Relaxed structures: TaMo2

One point defect at a time was put into TaMo2: Mo vacancy (next to 8 Mo); Mo vacancy (next to 10 Mo and 4 Ta). The perfect cell has 24 atoms. Its lattice was held, and the atoms relaxed.

A neutral Mo vacancy (next to 8 Mo) in TaMo2 (P4/mmm), 24-atom cell, relaxed in r2SCAN:
{"group": "I4/mmm", "cell": {"a": 6.385, "c": 19.19}, "sites": [["Mo", "2b", 0, 0, 0.5], ["Mo", "4c", 0, 0.5, 0], ["Mo", "8f", 0.25, 0.25, 0.25], ["Mo", "16m", 0.2491, 0.2491, 0.0796], ["Ta", "4e", 0, 0, 0.1648], ["Ta", "4e", 0, 0, 0.3332], ["Ta", "8g", 0, 0.5, 0.1656]]}

A neutral Mo vacancy (next to 8 Mo) in TaMo2 (P4/mmm), 24-atom cell, relaxed in PBEsol:
{"group": "I4/mmm", "cell": {"a": 6.345, "c": 19.06}, "sites": [["Mo", "2b", 0, 0, 0.5], ["Mo", "4c", 0, 0.5, 0], ["Mo", "8f", 0.25, 0.25, 0.25], ["Mo", "16m", 0.2492, 0.2492, 0.0796], ["Ta", "4e", 0, 0, 0.1646], ["Ta", "4e", 0, 0, 0.3335], ["Ta", "8g", 0, 0.5, 0.1655]]}

A neutral Mo vacancy (next to 10 Mo and 4 Ta) in TaMo2 (P4/mmm), 24-atom cell, relaxed in r2SCAN:
{"group": "I4mm", "cell": {"a": 6.385, "c": 19.19}, "sites": [["Mo", "2a", 0, 0, 0.0009], ["Mo", "2a", 0, 0, 0.1725], ["Mo", "2a", 0, 0, 0.5], ["Mo", "2a", 0, 0, 0.6711], ["Mo", "2a", 0, 0, 0.8313], ["Mo", "4b", 0, 0.5, 0.1695], ["Mo", "4b", 0, 0.5, 0.3294], ["Mo", "4b", 0, 0.5, 0.4988], ["Mo", "8c", 0.2489, 0.2489, 0.2505], ["Ta", "8c", 0.2473, 0.2473, 0.4153], ["Ta", "8c", 0.2496, 0.2496, 0.0837]]}

A neutral Mo vacancy (next to 10 Mo and 4 Ta) in TaMo2 (P4/mmm), 24-atom cell, relaxed in PBEsol:
{"group": "I4mm", "cell": {"a": 6.345, "c": 19.06}, "sites": [["Mo", "2a", 0, 0, 0.0007], ["Mo", "2a", 0, 0, 0.1723], ["Mo", "2a", 0, 0, 0.5001], ["Mo", "2a", 0, 0, 0.6711], ["Mo", "2a", 0, 0, 0.8312], ["Mo", "4b", 0, 0.5, 0.1694], ["Mo", "4b", 0, 0.5, 0.3297], ["Mo", "4b", 0, 0.5, 0.4988], ["Mo", "8c", 0.2486, 0.2486, 0.2506], ["Ta", "8c", 0.2473, 0.2473, 0.4152], ["Ta", "8c", 0.2496, 0.2496, 0.0838]]}
